Trigonal Ba2Pt6SiAs from first principles

The starting structure is a calculated one from the Alexandria database (agm004925394).

Method
Structure relaxed by r2SCAN in our DFT code. Relaxed separately: PBEsol (our DFT code) and the machine-learned potential MACE-MPA-0.

Computing times, on virtual CPUs of a shared AMD EPYC server
Method | k-points | One run
r2SCAN (our DFT code) | 6×6×6 | 72 s on 1 CPU
r2SCAN (VASP) | 6×6×6 | not given
PBEsol (our DFT code) | 6×6×6 | 52 s on 1 CPU
HSE06 (our DFT code) | 6×6×6 | 59 s on 8 CPUs
HISS (our DFT code) | 6×6×6 | 46 s on 8 CPUs
MACE-MPA-0 | n/a | under 1 s on 1 CPU
One run is the wall time to compute the 10-atom cell from scratch, at fixed geometry with those k-points, plus any analysis of its bands, orbitals and charges, which differs between methods.

The density of states is a broadened average over interpolated bands, and can be 20% or more from the value at the Fermi level itself.

Structure
The crystal is trigonal (R-3m). Its primitive cell in POSCAR format:
Ba2Pt6SiAs
1.0
3.3544 1.9367 5.4587
-3.3544 1.9367 5.4587
0 -3.8733 5.4587
Si As Ba Pt
1 1 2 6
Direct
0 0 0
0.5 0.5 0.5
0.2888 0.2888 0.2888
0.7112 0.7112 0.7112
0.2487 0.8437 0.2487
0.7513 0.1563 0.7513
0.2487 0.2487 0.8437
0.7513 0.7513 0.1563
0.8437 0.2487 0.2487
0.1563 0.7513 0.7513

Properties
Formation energy (eV/atom): r2SCAN gives −0.820, PBEsol gives −0.702, MACE-MPA-0 gives −0.726
Volume per atom (Å³): r2SCAN gives 21.28, PBEsol gives 20.83, MACE-MPA-0 gives 21.67
Bulk modulus (GPa): PBEsol gives 127, MACE-MPA-0 gives 113
Density of states at E_F (states/eV per atom): r2SCAN gives 0.38, PBEsol gives 0.41
Shear modulus (GPa): PBEsol gives 34, MACE-MPA-0 gives 31
Debye temperature from elasticity (K): PBEsol gives 203, MACE-MPA-0 gives 195
Highest phonon at Γ (cm⁻¹): PBEsol gives 439, MACE-MPA-0 gives 397

It has no band gap in r2SCAN. It has none in HSE06 or HISS either.

Stability
At 0 K, PBEsol finds no imaginary vibration at the zone centre.